Relaxed structures: RuCuAl4

In RuCuAl4, one Ru atom in 4 was replaced by Mn or Pt. All runs used one cell of 24 atoms, in which the atoms and the lattice relaxed.

Mn substituting for Ru in RuCuAl4 (P4/nmm), 1 in 4, spin-polarized, relaxed in PBE:
{"group": "I4mm", "cell": {"a": 5.816, "c": 23.556}, "sites": [["Al", "8c", 0.2482, 0.2482, 0.2507], ["Al", "8c", 0.2494, 0.2494, 0.9999], ["Al", "8c", 0.2494, 0.2494, 0.8758], ["Al", "8c", 0.2498, 0.2498, 0.1236], ["Cu", "2a", 0, 0, 0.4398], ["Cu", "2a", 0, 0, 0.9396], ["Cu", "4b", 0, 0.5, 0.0603], ["Mn", "2a", 0, 0, 0.6871], ["Ru", "2a", 0, 0, 0.1861], ["Ru", "4b", 0, 0.5, 0.3134]]}

Pt substituting for Ru in RuCuAl4 (P4/nmm), 1 in 4, relaxed in PBE:
{"group": "I4mm", "cell": {"a": 5.845, "c": 23.412}, "sites": [["Al", "8c", 0.2426, 0.2426, 0.1231], ["Al", "8c", 0.2496, 0.2496, 0.751], ["Al", "8c", 0.2496, 0.2496, 0.0002], ["Al", "8c", 0.2497, 0.2497, 0.3758], ["Cu", "2a", 0, 0, 0.44], ["Cu", "2a", 0, 0, 0.9394], ["Cu", "4b", 0, 0.5, 0.0606], ["Pt", "2a", 0, 0, 0.684], ["Ru", "2a", 0, 0, 0.1884], ["Ru", "4b", 0, 0.5, 0.3134]]}
